Relaxed structures: TaNbC2

In TaNbC2, every Nb atom was replaced by Ti or Hf. Each began in the structure of TaNbC2, and the atoms and the lattice relaxed within its symmetry.

TaTiC2 (R-3m), relaxed in LDA (Quantum ESPRESSO):
{"group": "R-3m", "cell": {"a": 3.076, "c": 15.004}, "sites": [["C", "6c", 0, 0, 0.2484], ["Ta", "3a", 0, 0, 0], ["Ti", "3b", 0, 0, 0.5]]}

TaHfC2 (R-3m), held on the lattice of TaNbC2, relaxed in LDA (Quantum ESPRESSO):
{"group": "R-3m", "cell": {"a": 3.126, "c": 15.314}, "sites": [["C", "6c", 0, 0, 0.2529], ["Hf", "3b", 0, 0, 0.5], ["Ta", "3a", 0, 0, 0]]}
